Relaxed structures: YN

A uniaxial stress strained YN along [001]. Positive strain is tensile. The atoms and the rest of the lattice relaxed, so that the only stress is the imposed one.

YN (Fm-3m), -0.75% uniaxial strain along [001], relaxed in HSE06 (our DFT code):
{"group": "I4/mmm", "cell": {"a": 3.457, "c": 4.845}, "sites": [["N", "2b", 0, 0, 0.5], ["Y", "2a", 0, 0, 0]]}

YN (Fm-3m), -0.75% uniaxial strain along [001], relaxed in PBEsol (VASP):
{"group": "I4/mmm", "cell": {"a": 3.438, "c": 4.819}, "sites": [["N", "2b", 0, 0, 0.5], ["Y", "2a", 0, 0, 0]]}

YN (Fm-3m), -0.75% uniaxial strain along [001], relaxed in r2SCAN (our DFT code):
{"group": "I4/mmm", "cell": {"a": 3.467, "c": 4.859}, "sites": [["N", "2b", 0, 0, 0.5], ["Y", "2a", 0, 0, 0]]}

YN (Fm-3m), -0.75% uniaxial strain along [001], relaxed in LDA (ABINIT):
{"group": "I4/mmm", "cell": {"a": 3.413, "c": 4.784}, "sites": [["N", "2b", 0, 0, 0.5], ["Y", "2a", 0, 0, 0]]}

YN (Fm-3m), -0.75% uniaxial strain along [001], relaxed in TM (VASP):
{"group": "I4/mmm", "cell": {"a": 3.461, "c": 4.85}, "sites": [["N", "2b", 0, 0, 0.5], ["Y", "2a", 0, 0, 0]]}

YN (Fm-3m), -0.75% uniaxial strain along [001], relaxed in MS2 (VASP):
{"group": "I4/mmm", "cell": {"a": 3.458, "c": 4.847}, "sites": [["N", "2b", 0, 0, 0.5], ["Y", "2a", 0, 0, 0]]}

YN (Fm-3m), +0.75% uniaxial strain along [001], relaxed in HSE06 (our DFT code):
{"group": "I4/mmm", "cell": {"a": 3.446, "c": 4.918}, "sites": [["N", "2b", 0, 0, 0.5], ["Y", "2a", 0, 0, 0]]}

YN (Fm-3m), +0.75% uniaxial strain along [001], relaxed in PBEsol (VASP):
{"group": "I4/mmm", "cell": {"a": 3.428, "c": 4.892}, "sites": [["N", "2b", 0, 0, 0.5], ["Y", "2a", 0, 0, 0]]}

YN (Fm-3m), +0.75% uniaxial strain along [001], relaxed in r2SCAN (our DFT code):
{"group": "I4/mmm", "cell": {"a": 3.457, "c": 4.932}, "sites": [["N", "2b", 0, 0, 0.5], ["Y", "2a", 0, 0, 0]]}

YN (Fm-3m), +0.75% uniaxial strain along [001], relaxed in LDA (ABINIT):
{"group": "I4/mmm", "cell": {"a": 3.404, "c": 4.856}, "sites": [["N", "2b", 0, 0, 0.5], ["Y", "2a", 0, 0, 0]]}

YN (Fm-3m), +0.75% uniaxial strain along [001], relaxed in TM (VASP):
{"group": "I4/mmm", "cell": {"a": 3.451, "c": 4.924}, "sites": [["N", "2b", 0, 0, 0.5], ["Y", "2a", 0, 0, 0]]}

YN (Fm-3m), +0.75% uniaxial strain along [001], relaxed in MS2 (VASP):
{"group": "I4/mmm", "cell": {"a": 3.448, "c": 4.92}, "sites": [["N", "2b", 0, 0, 0.5], ["Y", "2a", 0, 0, 0]]}

YN (Fm-3m), +1.5% uniaxial strain along [001], relaxed in HSE06 (our DFT code):
{"group": "I4/mmm", "cell": {"a": 3.441, "c": 4.955}, "sites": [["N", "2b", 0, 0, 0.5], ["Y", "2a", 0, 0, 0]]}

YN (Fm-3m), +1.5% uniaxial strain along [001], relaxed in PBEsol (VASP):
{"group": "I4/mmm", "cell": {"a": 3.424, "c": 4.928}, "sites": [["N", "2b", 0, 0, 0.5], ["Y", "2a", 0, 0, 0]]}

YN (Fm-3m), +1.5% uniaxial strain along [001], relaxed in r2SCAN (our DFT code):
{"group": "I4/mmm", "cell": {"a": 3.451, "c": 4.969}, "sites": [["N", "2b", 0, 0, 0.5], ["Y", "2a", 0, 0, 0]]}

YN (Fm-3m), +1.5% uniaxial strain along [001], relaxed in LDA (ABINIT):
{"group": "I4/mmm", "cell": {"a": 3.399, "c": 4.893}, "sites": [["N", "2b", 0, 0, 0.5], ["Y", "2a", 0, 0, 0]]}

YN (Fm-3m), +1.5% uniaxial strain along [001], relaxed in TM (VASP):
{"group": "I4/mmm", "cell": {"a": 3.446, "c": 4.96}, "sites": [["N", "2b", 0, 0, 0.5], ["Y", "2a", 0, 0, 0]]}

YN (Fm-3m), +1.5% uniaxial strain along [001], relaxed in MS2 (VASP):
{"group": "I4/mmm", "cell": {"a": 3.443, "c": 4.957}, "sites": [["N", "2b", 0, 0, 0.5], ["Y", "2a", 0, 0, 0]]}

YN (Fm-3m), +1.5% uniaxial strain along [001], other dimensions held, relaxed in HSE06 (our DFT code):
{"group": "I4/mmm", "cell": {"a": 3.452, "c": 4.955}, "sites": [["N", "2b", 0, 0, 0.5], ["Y", "2a", 0, 0, 0]]}

YN (Fm-3m), +1.5% uniaxial strain along [001], other dimensions held, relaxed in PBEsol (VASP):
{"group": "I4/mmm", "cell": {"a": 3.433, "c": 4.928}, "sites": [["N", "2b", 0, 0, 0.5], ["Y", "2a", 0, 0, 0]]}

YN (Fm-3m), +1.5% uniaxial strain along [001], other dimensions held, relaxed in r2SCAN (our DFT code):
{"group": "I4/mmm", "cell": {"a": 3.462, "c": 4.969}, "sites": [["N", "2b", 0, 0, 0.5], ["Y", "2a", 0, 0, 0]]}

YN (Fm-3m), +1.5% uniaxial strain along [001], other dimensions held, relaxed in LDA (ABINIT):
{"group": "I4/mmm", "cell": {"a": 3.408, "c": 4.893}, "sites": [["N", "2b", 0, 0, 0.5], ["Y", "2a", 0, 0, 0]]}

YN (Fm-3m), +1.5% uniaxial strain along [001], other dimensions held, relaxed in TM (VASP):
{"group": "I4/mmm", "cell": {"a": 3.456, "c": 4.96}, "sites": [["N", "2b", 0, 0, 0.5], ["Y", "2a", 0, 0, 0]]}

YN (Fm-3m), +1.5% uniaxial strain along [001], other dimensions held, relaxed in MS2 (VASP):
{"group": "I4/mmm", "cell": {"a": 3.453, "c": 4.957}, "sites": [["N", "2b", 0, 0, 0.5], ["Y", "2a", 0, 0, 0]]}
